Crystal record: Ba2Sr2RhAu (P-4m2)

Ba2Sr2RhAu was built from Sr2Rh (Fm-3m) by making a 1 + 1 superlattice of Rh and Au (110) planes, then replacing 50% of the Sr by Ba in an ordered pattern.

Method
The geometry is from r2SCAN (VASP, 520 eV cutoff) under symmetry constraints. Values from PBEsol (Quantum ESPRESSO) and the machine-learned potential PET-OMat-S follow a separate relaxation.

Computing times, on virtual CPUs of a shared AMD EPYC server
Method | k-points | One run
r2SCAN (VASP) | 8×8×5 | not given
r2SCAN (GPAW) | 8×8×5 | 8.7 min on 8 CPUs
PBEsol (Quantum ESPRESSO) | 8×8×5 | not given
LAK (VASP) | 8×8×5 | not given
r2SCAN-L (VASP) | 8×8×5 | not given
HSE06 (VASP) | 4×4×3 | not given
HSEsol (VASP) | 4×4×3 | not given
PET-OMat-S | n/a | under 1 s on 1 CPU
PBEsol+DMFT (w2dynamics) | 6×6×4 | not given
One run is the wall time to compute the 6-atom cell from scratch, at fixed geometry with those k-points, plus any analysis of its bands, orbitals and charges, which differs between methods. DMFT's k-points and times are for primitive cells, which can have fewer atoms, and one run covers its bands and all the iterations of its loop.

A machine-learned potential finds that this structure, once disturbed, distorts and gains at least 16 meV per atom.

Properties
Property | r2SCAN | PBEsol | PET-OMat-S
Formation energy (eV/atom) | −0.378 | −0.295 | −0.329
Volume per atom (Å³) | 37.05 | 35.38 | 38.20

It has no band gap in r2SCAN. Dynamical mean-field theory (PBEsol+DMFT in w2dynamics; U = 4.5 eV and J = 0.67 eV on Rh d) describes the paramagnet at 600 K. Such results depend on U and J. The paramagnet is a Fermi liquid. It has a mass enhancement of 1.0 and no large unscreened d moment.

Stability
At 0 K, PET-OMat-S finds almost no stiffness against one strain.

Structure
data_Ba2Sr2RhAu
_symmetry_space_group_name_H-M 'P-4m2'
_symmetry_Int_Tables_number 115
_cell_length_a 5.357
_cell_length_b 5.357
_cell_length_c 7.746
_cell_angle_alpha 90
_cell_angle_beta 90
_cell_angle_gamma 90
loop_
_atom_site_label
_atom_site_fract_x
_atom_site_fract_y
_atom_site_fract_z
Sr1 0 0.5 0.2228
Ba1 0.5 0 0.2985
Au1 0 0 0
Rh1 0.5 0.5 0.5